Relaxed structures: KCdSb

One point defect at a time was put into KCdSb: K vacancy; Sb interstitial. The perfect cell has 48 atoms. Its lattice was held, and the atoms relaxed.

A neutral K vacancy in KCdSb (P4/nmm), 48-atom cell, relaxed in PBEsol (our DFT code):
{"group": "I4mm", "cell": {"a": 13.534, "c": 16.316}, "sites": [["Cd", "8c", 0.1223, 0.1223, 0.8725], ["Cd", "8c", 0.1253, 0.1253, 0.3733], ["Cd", "16e", 0.124, 0.3758, 0.3756], ["K", "2a", 0, 0, 0.2059], ["K", "4b", 0, 0.5, 0.2044], ["K", "8c", 0.2486, 0.2486, 0.7049], ["K", "8d", 0, 0.2431, 0.549], ["K", "8d", 0, 0.2494, 0.0444], ["Sb", "2a", 0, 0, 0.4763], ["Sb", "2a", 0, 0, 0.9824], ["Sb", "4b", 0, 0.5, 0.4832], ["Sb", "8c", 0.25, 0.25, 0.9794], ["Sb", "8d", 0, 0.2508, 0.7707], ["Sb", "8d", 0, 0.2512, 0.2684]]}

A neutral K vacancy in KCdSb (P4/nmm), 48-atom cell, relaxed in LDA (CP2K):
{"group": "I4mm", "cell": {"a": 13.366, "c": 16.007}, "sites": [["Cd", "8c", 0.1223, 0.1223, 0.8726], ["Cd", "8c", 0.1249, 0.1249, 0.3739], ["Cd", "16e", 0.1241, 0.3759, 0.3754], ["K", "2a", 0, 0, 0.207], ["K", "4b", 0, 0.5, 0.2058], ["K", "8c", 0.2487, 0.2487, 0.706], ["K", "8d", 0, 0.2443, 0.5474], ["K", "8d", 0, 0.2492, 0.0435], ["Sb", "2a", 0, 0, 0.4802], ["Sb", "2a", 0, 0, 0.9849], ["Sb", "4b", 0, 0.5, 0.4853], ["Sb", "8c", 0.2499, 0.2499, 0.9816], ["Sb", "8d", 0, 0.2505, 0.7681], ["Sb", "8d", 0, 0.251, 0.2663]]}

A neutral Sb interstitial in KCdSb (P4/nmm), 48-atom cell, relaxed in PBEsol (our DFT code) (doubtful: a reported test of magnetic order or of stability may not show what is said of it):
49
Lattice="6.767 8.1581 -6.767 -6.767 8.1581 -6.767 6.767 8.1581 6.767" pbc="T T T"
Cd 0.047 16.221 -10.116
Cd 3.381 16.487 -9.908
K 1.759 11.004 -8.516
K -1.693 13.617 -8.454
Sb 5.078 18.294 -8.36
Sb 1.716 14.597 -8.347
K 5.054 13.056 -7.696
Cd 3.374 16.461 -6.781
Cd -0.002 16.281 -6.696
Sb 5.075 6.416 -5.075
Sb -4.995 9.781 -5.068
Sb 1.608 9.776 -5.082
K 5.072 10.535 -5.075
K -1.692 10.944 -5.075
K 1.694 13.527 -5.071
Sb 5.075 14.845 -5.075
Sb 1.646 18.108 -5.076
K 5.074 19.215 -5.075
Sb -1.68 6.138 -3.738
Cd 0 16.28 -3.452
Cd 3.333 8.063 -3.352
Cd 3.374 16.461 -3.367
Cd 6.776 16.461 -3.37
Cd 0.01 8.338 -3.145
K 5.118 13.054 -2.456
K 1.615 2.854 -1.752
Sb 1.721 14.598 -1.799
Sb 8.435 14.596 -1.803
Sb 5.073 18.295 -1.79
Sb 5.074 9.747 -1.708
K -1.689 13.616 -1.696
Sb 11.843 17.907 -1.675
Sb 1.664 6.439 -1.584
K 1.77 11.012 -1.633
K 8.394 11.002 -1.633
Cd 3.37 16.502 -0.238
Cd 6.767 16.484 -0.244
Cd 0.01 8.303 -0.016
Cd 0.05 16.223 -0.032
Cd 10.103 16.221 -0.035
Cd 3.384 8.122 0.069
Sb 5.054 14.297 0.352
K 1.692 5.369 1.688
Sb 5.076 6.373 1.692
Sb 1.737 9.95 1.692
K 5.075 11.004 1.691
K 1.788 13.648 1.697
K 8.357 13.65 1.686
Cd 3.386 8.123 3.313
